Relaxed structures: Sb2SeTe2

The amount of Al in Sb2SeTe2 was varied, by putting it in place of one Sb atom in cells of 35, 20 and 10 atoms. In each cell the atoms and the lattice relaxed.

Sb2SeTe2 (R-3m), relaxed in r2SCAN+rVV10:
{"group": "R-3m", "cell": {"a": 4.198, "c": 30.448}, "sites": [["Sb", "6c", 0, 0, 0.3919], ["Se", "3a", 0, 0, 0], ["Te", "6c", 0, 0, 0.2179]]}

Al substituting for Sb in Sb2SeTe2 (R-3m), 7.14% Al, relaxed in r2SCAN+rVV10:
{"group": "R3", "cell": {"a": 11.071, "c": 30.503}, "sites": [["Al", "3a", 0, 0, 0.9011], ["Sb", "3a", 0, 0, 0.6779], ["Sb", "9b", 0.0513, 0.2418, 0.5593], ["Sb", "9b", 0.0531, 0.2374, 0.3443], ["Sb", "9b", 0.1401, 0.7148, 0.893], ["Sb", "9b", 0.146, 0.7169, 0.6768], ["Se", "3a", 0, 0, 0.2867], ["Se", "9b", 0.0427, 0.214, 0.9481], ["Se", "9b", 0.1411, 0.714, 0.2861], ["Te", "3a", 0, 0, 0.0684], ["Te", "3a", 0, 0, 0.5034], ["Te", "9b", 0.0464, 0.2382, 0.7344], ["Te", "9b", 0.0492, 0.2395, 0.1697], ["Te", "9b", 0.1416, 0.7115, 0.0672], ["Te", "9b", 0.1577, 0.7101, 0.5087]]}

Al substituting for Sb in Sb2SeTe2 (R-3m), 7.14% Al, relaxed in rVV10:
{"group": "R3", "cell": {"a": 11.307, "c": 30.367}, "sites": [["Al", "3a", 0, 0, 0.9003], ["Sb", "3a", 0, 0, 0.6794], ["Sb", "9b", 0.0515, 0.2416, 0.5575], ["Sb", "9b", 0.0521, 0.2373, 0.3458], ["Sb", "9b", 0.1404, 0.7151, 0.8913], ["Sb", "9b", 0.1453, 0.7168, 0.6785], ["Se", "3a", 0, 0, 0.2865], ["Se", "9b", 0.0425, 0.2142, 0.948], ["Se", "9b", 0.142, 0.7152, 0.286], ["Te", "3a", 0, 0, 0.0709], ["Te", "3a", 0, 0, 0.5005], ["Te", "9b", 0.0464, 0.2383, 0.737], ["Te", "9b", 0.0496, 0.2397, 0.167], ["Te", "9b", 0.141, 0.7112, 0.07], ["Te", "9b", 0.1588, 0.7095, 0.5063]]}

Al substituting for Sb in Sb2SeTe2 (R-3m), 12.5% Al, relaxed in r2SCAN+rVV10:
{"group": "R3m", "cell": {"a": 8.36, "c": 30.227}, "sites": [["Al", "3a", 0, 0, 0.8845], ["Sb", "3a", 0, 0, 0.1031], ["Sb", "9b", 0.1684, 0.3369, 0.2273], ["Sb", "9b", 0.17, 0.3399, 0.4434], ["Se", "3a", 0, 0, 0.501], ["Se", "9b", 0.0345, 0.5173, 0.5037], ["Te", "3a", 0, 0, 0.2842], ["Te", "3a", 0, 0, 0.717], ["Te", "9b", 0.0014, 0.5007, 0.7177], ["Te", "9b", 0.1783, 0.3567, 0.6112]]}

Al substituting for Sb in Sb2SeTe2 (R-3m), 12.5% Al, relaxed in rVV10:
{"group": "R3m", "cell": {"a": 8.539, "c": 30.005}, "sites": [["Al", "3a", 0, 0, 0.8857], ["Sb", "3a", 0, 0, 0.1024], ["Sb", "9b", 0.1685, 0.337, 0.2291], ["Sb", "9b", 0.1699, 0.3397, 0.4413], ["Se", "3a", 0, 0, 0.5009], ["Se", "9b", 0.0336, 0.5168, 0.504], ["Te", "3a", 0, 0, 0.2873], ["Te", "3a", 0, 0, 0.7134], ["Te", "9b", 0.0019, 0.501, 0.715], ["Te", "9b", 0.1789, 0.3578, 0.614]]}

Al substituting for Sb in Sb2SeTe2 (R-3m), 25% Al, relaxed in rVV10:
10
Lattice="2.1369 3.701 -0.0001 -2.1365 3.7008 0 -2.1376 -1.2341 20.4821" pbc="T T T"
Al -1.688 3.442 2.182
Te 0.449 2.208 3.378
Te -1.693 3.444 6.691
Sb 0.443 2.21 8.448
Se -1.693 0.977 10.274
Sb -1.694 3.444 12.114
Te -1.693 5.911 13.879
Te -1.694 0.976 16.8
Sb -1.695 3.444 18.573
Se -3.83 2.21 20.318
